Relaxed structures: GaPO4

Biaxial strain was applied to GaPO4 in the (0001) plane. Positive strain is tensile. The atoms and the rest of the lattice relaxed, so that the only stress is the imposed one.

GaPO4 (P3121), -2.4% biaxial strain in the (0001) plane, relaxed in PBE (VASP):
{"group": "P3_121", "cell": {"a": 4.89, "c": 11.39}, "sites": [["Ga", "3a", 0, 0.4587, "2/3"], ["O", "6c", 0.0866, 0.681, 0.2732], ["O", "6c", 0.131, 0.7238, 0.7956], ["P", "3b", 0, 0.4564, "1/6"]]}

GaPO4 (P3121), -1.2% biaxial strain in the (0001) plane, relaxed in PBE (VASP):
{"group": "P3_121", "cell": {"a": 4.95, "c": 11.324}, "sites": [["Ga", "3a", 0, 0.4596, "2/3"], ["O", "6c", 0.0916, 0.6847, 0.2729], ["O", "6c", 0.1381, 0.7284, 0.7942], ["P", "3b", 0, 0.4591, "1/6"]]}

GaPO4 (P3121), +1.2% biaxial strain in the (0001) plane, relaxed in PBE (VASP):
{"group": "P3_121", "cell": {"a": 5.07, "c": 11.188}, "sites": [["Ga", "3a", 0, 0.4619, "2/3"], ["O", "6c", 0.1016, 0.6924, 0.2721], ["O", "6c", 0.1523, 0.738, 0.7911], ["P", "3b", 0, 0.4647, "1/6"]]}

GaPO4 (P3121), +2.4% biaxial strain in the (0001) plane, relaxed in PBE (VASP):
{"group": "P3_121", "cell": {"a": 5.13, "c": 11.115}, "sites": [["Ga", "3a", 0, 0.4632, "2/3"], ["O", "6c", 0.1066, 0.6964, 0.2716], ["O", "6c", 0.1593, 0.7429, 0.7893], ["P", "3b", 0, 0.4675, "1/6"]]}

GaPO4 (P3121), +2.4% biaxial strain in the (0001) plane, other dimensions held, relaxed in PBE (VASP):
{"group": "P3_121", "cell": {"a": 5.13, "c": 11.256}, "sites": [["Ga", "3a", 0, 0.4658, "2/3"], ["O", "6c", 0.1103, 0.6997, 0.2698], ["O", "6c", 0.1619, 0.7446, 0.7882], ["P", "3b", 0, 0.4692, "1/6"]]}
